Y5Fe5Cd (Cmcm)

The starting structure is that of Y5Co5Ga (Cmcm), with Co replaced by Fe, and Ga replaced by Cd.

Method
VASP relaxed the atoms and the lattice in PBE, with PBE PAW potentials (Fe_pv, Y_sv, Cd), a 520 eV cutoff, Gaussian smearing of 0.1 eV and 7×7×1 k-points along the computed cell's own vectors. The spins are collinear and spin–orbit coupling is left out, so no moment has an orbital part. An atom's moment is the part within a sphere round it, so the atoms' moments needn't add up to the cell's. In a test, such moments on V to Ni lay typically 0.2 to 0.4 μB from measured ordered moments. In a test, a search of spin orders like the one below ended with antiparallel spins for three in four known antiferromagnets, and with parallel ones for seven in eight ferromagnets.

Computing times, on virtual CPUs of a shared Intel Xeon server
Method | k-points | Work | Runs | Total CPU time
PBE (VASP) | 7×7×1 | 1 cell of 22 atoms, relaxed | 14 | 59 h
A total includes any relaxation, mostly from another method's geometry, and further runs for band edges, spin states, other properties or references, whose cells and meshes can differ.

The PBE formation energy is against the pure elements, each relaxed by the same method, and has no fitted corrections. In a test on known compounds, such values lay typically 0.05 eV per atom from measured enthalpies, and over 0.18 in one case of ten. It doesn't show whether the crystal is stable against other compounds.

Results
Net spin moment of the 22-atom cell: PBE gives 0.02 μB
Formation energy: PBE gives −0.020 eV/atom
Volume: PBE gives 20.71 Å³ per atom

In PBE the state given has antiparallel spins that cancel, and no gap or one of under 0.1 eV. Its spins started with sizes of 3 μB on Fe. The crystal was first relaxed from a start with parallel spins, and two other patterns of signs were then tried at that geometry. The lower lay 2 meV per atom of Fe below the first state, so it was relaxed in its turn and is the one given. The first had antiparallel spins that don't cancel, with a net moment of 5.75 μB for this cell. So small a difference leaves the true order open. The relaxation kept the symmetry of the atoms and their starting spins. Any distortions of under 0.02 Å were then averaged out.

Structure
The crystal is orthorhombic (Cmcm). Its 22-atom cell in fractional coordinates:
a, b, c = 5.552, 5.552, 20.745 Å; α, β, γ = 90°, 90°, 134.58°
Fe 0.2877 0.7123 0.1573
Fe 0.5968 0.4032 0.9314
Fe 0.3978 0.6022 0.25
Fe 0.4032 0.5968 0.4314
Fe 0.6022 0.3978 0.75
Fe 0.4032 0.5968 0.0686
Fe 0.7123 0.2877 0.8427
Fe 0.7123 0.2877 0.6573
Fe 0.5968 0.4032 0.5686
Fe 0.2877 0.7123 0.3427
Y 0.3001 0.6999 0.75
Y 0.2976 0.7024 0.5668
Y 0.9882 0.0118 0.34
Y 0.6999 0.3001 0.25
Y 0.7024 0.2976 0.0668
Y 0.0118 0.9882 0.84
Y 0.9882 0.0118 0.16
Y 0.7024 0.2976 0.4332
Y 0.0118 0.9882 0.66
Y 0.2976 0.7024 0.9332
Cd 0 0 0
Cd 0 0 0.5

Spin moments in μB, in the same order of atoms:
PBE: −1.39 1.76 −1.18 −1.75 1.20 −1.75 1.40 1.40 1.76 −1.39 −0.22 −0.19 0.23 0.21 0.19 −0.23 0.23 0.19 −0.23 −0.19 0.00 0.00